Magnetic moments of CdFeZnF6 (Cc)

The starting structure is that of LiCaNiF6 (P-31c), with Ni replaced by Fe, Li replaced by Zn, and Ca replaced by Cd.

VASP relaxed the atoms and the lattice in PBE+U, with PBE PAW potentials (F, Fe_pv, Zn, Cd), a 520 eV cutoff, Gaussian smearing of 0.05 eV, U = 5.3 eV on Fe d and 5×5×3 k-points along the computed cell's own vectors. r2SCAN was run once at that geometry, with no U, from the same starting spins. The spins are collinear and spin–orbit coupling is left out, so no moment has an orbital part. An atom's moment is the part within a sphere round it, so the atoms' moments needn't add up to the cell's. In a test, such moments on V to Ni lay typically 0.2 to 0.4 μB from measured ordered moments. In a test, a search of spin orders like the one below ended with antiparallel spins for three in four known antiferromagnets, and with parallel ones for seven in eight ferromagnets.

Computing times, on virtual CPUs of a shared Intel Xeon server
Method | k-points | Work | Runs | Total CPU time
PBE+U (VASP) | 5×5×3 | 1 cell of 18 atoms, relaxed | 13 | 27 h
r2SCAN (VASP) | 5×5×3 | 1 cell of 18 atoms, fixed geometry | 1 | 3.4 h
A total includes any relaxation, mostly from another method's geometry, and further runs for band edges, spin states, other properties or references, whose cells and meshes can differ.

The relaxed crystal lies within 0.1 Å of the higher symmetry P-31c. In a test of crystals so near a higher symmetry, about one in twenty had stopped over 1 meV per atom short of its minimum. The PBE+U formation energy is against the pure elements, each relaxed by the same method but with no U on Fe. It includes the fitted corrections of Wang et al. (2021) that the Materials Project uses: −0.462 eV for each F and −2.256 eV for each Fe. In a test on known compounds, such values lay typically 0.05 eV per atom from measured enthalpies, and over 0.18 in one case of ten. It doesn't show whether the crystal is stable against other compounds.

The crystal is monoclinic, Cc (No. 9), with a = 5.447 Å, b = 9.344 Å, c = 9.644 Å, β = 90.1°. These and the sites are of the conventional cell, and the computed one has 18 atoms.

Element | Site | Position | Spin moment in PBE+U (μB) | Spin moment in r2SCAN (μB)
F | 4a | 0.1503, 0.4985, 0.3634 | 0.02 | 0.04
F | 4a | 0.1657, 0.1761, 0.8658 | 0.02 | 0.02
F | 4a | 0.1784, 0.1716, 0.3669 | 0.02 | 0.03
F | 4a | 0.3238, 0.6756, 0.1389 | 0.02 | 0.04
F | 4a | 0.3460, 0.0053, 0.1351 | 0.02 | 0.02
F | 4a | 0.3299, 0.3268, 0.1354 | 0.02 | 0.03
Fe | 4a | 0.4994, 0.1670, 0.7508 | 3.78 | 3.71
Zn | 4a | 0.4957, 0.1676, 0.2509 | 0.00 | 0.00
Cd | 4a | 0.4992, 0.5010, 0.0008 | 0.01 | 0.01

Property | Method and value
Net spin moment of the 18-atom cell | PBE+U gives 8.00 μB, r2SCAN gives 8.03 μB
Formation energy | PBE+U gives −2.549 eV/atom
Volume | PBE+U gives 13.63 Å³ per atom

In PBE+U the state given has parallel spins, and a gap at the computed k-points. Its spins started with sizes of 5 μB on Fe. The crystal was first relaxed from a start with parallel spins, and one other pattern of signs was then tried at that geometry. The first state was taken further. The other had antiparallel spins that cancel, and lay 2 meV per atom of Fe above it. So small a difference leaves the true order open. While the symmetry was kept, the lowest of these states had partly filled d levels and no gap. So it was relaxed again with no symmetry, which lets the d orbitals fill otherwise. That lowered it by 125 meV per atom, and gave the structure and values here. The orders weren't compared again. Any distortions of under 0.02 Å were then averaged out. The crystal started in the space group P-31c and ended in Cc. That change may belong to this one state at 0 K, and need not be seen in a sample.